Relaxed structures: ScGaAl2O6

One point defect at a time was put into ScGaAl2O6: O vacancy (site 1 of 2); O vacancy (site 2 of 2); Al vacancy (site 1 of 2). The perfect cell has 40 atoms. Its lattice was held, and the atoms relaxed.

ScGaAl2O6 (R3), relaxed in r2SCAN (VASP):
{"group": "R3", "cell": {"a": 4.975, "c": 13.246}, "sites": [["Al", "3a", 0, 0, 0.1484], ["Al", "3a", 0, 0, 0.6503], ["Ga", "3a", 0, 0, 0.3574], ["O", "9b", 0.014, 0.371, 0.412], ["O", "9b", 0.0181, 0.6227, 0.9142], ["Sc", "3a", 0, 0, 0.8654]]}

A neutral O vacancy (site 1 of 2) in ScGaAl2O6 (R3), 40-atom cell, relaxed in r2SCAN (VASP):
39
Lattice="4.9754 -2.8725 4.4152 -4.9754 -2.8725 4.4152 0 -5.7451 -4.4152" pbc="T T T"
Al 0.055 -5.749 -2.472
O 0.891 -6.914 -1.134
O -1.453 -5.953 -1.123
O 0.576 -4.388 -1.145
Al -2.481 -7.219 -0.187
Al 2.477 -7.166 -0.213
Al -0.005 -2.869 -0.233
Ga -0.008 -5.746 0.31
O -3.295 -8.49 1.021
O 4.026 -7.292 1.043
O 1.802 -5.816 1.048
O -0.88 -4.164 1.049
O 1.503 -3.012 1.022
O -0.67 -1.488 1.015
O 1.632 -8.448 1.057
O -0.958 -7.267 1.074
O -3.148 -5.798 1.069
Al -2.536 -4.245 1.913
Al -0.006 -8.602 1.987
Al 2.468 -4.325 1.967
Sc 2.492 -7.213 2.638
Sc 0.011 -2.86 2.603
Sc -2.459 -7.121 2.68
O -3.966 -4.509 3.226
O -1.914 -2.947 3.228
O 0.901 -9.767 3.311
O -1.465 -8.787 3.301
O 0.546 -7.236 3.297
O 3.359 -5.487 3.284
O 0.995 -4.493 3.28
O 3.024 -2.949 3.282
Al -0.006 -5.727 4.242
Ga -2.38 -4.449 4.586
Ga 0.001 -8.618 4.75
Ga 2.483 -4.29 4.733
O -0.864 -7.019 5.474
O 1.511 -5.817 5.451
O -0.635 -4.36 5.507
Sc -0.024 -5.717 7.088

A neutral O vacancy (site 1 of 2) in ScGaAl2O6 (R3), 40-atom cell, relaxed in PBEsol (VASP):
39
Lattice="4.9788 -2.8745 4.4149 -4.9788 -2.8745 4.4149 0 -5.749 -4.4149" pbc="T T T"
Al 0.051 -5.755 -2.471
O 0.587 -4.393 -1.151
O 0.886 -6.927 -1.136
O -1.455 -5.947 -1.129
Al -2.482 -7.221 -0.19
Al 2.48 -7.172 -0.213
Al -0.006 -2.872 -0.235
Ga -0.008 -5.751 0.317
O -3.29 -8.498 1.027
O 4.025 -7.292 1.045
O 1.8 -5.826 1.05
O -0.873 -4.166 1.048
O 1.499 -3.011 1.023
O -0.673 -1.495 1.016
O 1.641 -8.452 1.059
O -0.963 -7.268 1.077
O -3.149 -5.812 1.071
Al -2.533 -4.251 1.917
Al -0.004 -8.608 1.99
Al 2.469 -4.328 1.967
Sc 2.493 -7.215 2.639
Sc 0.011 -2.863 2.603
Sc -2.464 -7.134 2.676
O -3.972 -4.505 3.22
O -1.906 -2.947 3.223
O 0.896 -9.781 3.31
O -1.47 -8.783 3.298
O 0.557 -7.244 3.293
O 3.355 -5.498 3.279
O 0.993 -4.487 3.276
O 3.036 -2.953 3.277
Al -0.014 -5.73 4.231
Ga -2.389 -4.444 4.602
Ga 2.483 -4.292 4.74
Ga 0.002 -8.623 4.761
O -0.862 -7.022 5.471
O 1.509 -5.818 5.451
O -0.636 -4.367 5.511
Sc -0.022 -5.721 7.082

A neutral O vacancy (site 2 of 2) in ScGaAl2O6 (R3), 40-atom cell, relaxed in r2SCAN (VASP):
39
Lattice="4.9754 -2.8725 4.4152 -4.9754 -2.8725 4.4152 0 -5.7451 -4.4152" pbc="T T T"
Al 0.007 -5.757 -2.385
O 0.937 -6.92 -1.22
O -1.456 -5.932 -1.154
O 0.573 -4.341 -1.168
Al 0.061 -2.819 -0.289
Al -2.446 -7.182 -0.231
Al 2.439 -7.17 -0.223
Ga -0.18 -5.447 0.616
O -3.339 -8.456 1.021
O 1.623 -8.469 1.012
O -0.967 -7.291 1.032
O 4.021 -7.32 1.028
O -3.163 -5.799 1.047
O 1.812 -5.813 1.029
O 1.523 -2.993 1.016
O -0.676 -1.574 1.04
Al 0.008 -8.596 1.946
Al 2.493 -4.336 1.95
Al -2.56 -4.33 2.027
Sc -2.484 -7.23 2.625
Sc 2.487 -7.199 2.602
Sc 0.056 -2.842 2.656
O 0.928 -9.781 3.267
O -1.438 -8.843 3.272
O 0.559 -7.267 3.264
O -1.622 -5.496 3.291
O 3.394 -5.521 3.304
O 1.027 -4.529 3.265
O -3.952 -4.436 3.276
O -1.885 -2.978 3.252
O 3.035 -2.979 3.271
Al 0 -5.769 4.193
Ga 0.002 -8.652 4.723
Ga 2.495 -4.326 4.732
Ga -2.475 -4.3 4.758
O -0.664 -4.375 5.449
O -0.844 -7.035 5.459
O 1.547 -5.865 5.457
Sc -0.034 -5.69 7.048

A neutral Al vacancy (site 1 of 2) in ScGaAl2O6 (R3), 40-atom cell, spin-polarized, relaxed in r2SCAN (VASP):
{"group": "R3", "cell": {"a": 9.951, "c": 13.246}, "sites": [["Al", "3a", 0, 0, 0.6466], ["Al", "9b", 0.0017, 0.5016, 0.1487], ["Al", "9b", 0.0032, 0.5037, 0.6493], ["Ga", "3a", 0, 0, 0.3385], ["Ga", "9b", 0.0092, 0.5001, 0.3558], ["O", "9b", 0.0156, 0.3417, 0.0831], ["O", "9b", 0.0166, 0.8177, 0.0779], ["O", "9b", 0.0276, 0.1759, 0.5802], ["O", "9b", 0.0318, 0.6779, 0.5778], ["O", "9b", 0.1504, 0.4734, 0.5856], ["O", "9b", 0.1512, 0.6726, 0.0781], ["O", "9b", 0.1596, 0.1443, 0.7438], ["O", "9b", 0.1683, 0.0268, 0.2547], ["Sc", "3a", 0, 0, 0.8616], ["Sc", "9b", 0.0132, 0.5047, 0.8665]]}

A neutral Al vacancy (site 1 of 2) in ScGaAl2O6 (R3), 40-atom cell, spin-polarized, relaxed in PBEsol (VASP):
{"group": "R3", "cell": {"a": 9.958, "c": 13.245}, "sites": [["Al", "3a", 0, 0, 0.6463], ["Al", "9b", 0.002, 0.5004, 0.1489], ["Al", "9b", 0.0062, 0.5068, 0.6504], ["Ga", "3a", 0, 0, 0.3447], ["Ga", "9b", 0.0076, 0.5012, 0.3571], ["O", "9b", 0.015, 0.8212, 0.0771], ["O", "9b", 0.0165, 0.3405, 0.0822], ["O", "9b", 0.0251, 0.1765, 0.5804], ["O", "9b", 0.0307, 0.6782, 0.5773], ["O", "9b", 0.1492, 0.4726, 0.5825], ["O", "9b", 0.1544, 0.6714, 0.0794], ["O", "9b", 0.1593, 0.144, 0.744], ["O", "9b", 0.1684, 0.0265, 0.2568], ["Sc", "3a", 0, 0, 0.862], ["Sc", "9b", 0.0162, 0.5082, 0.8635]]}
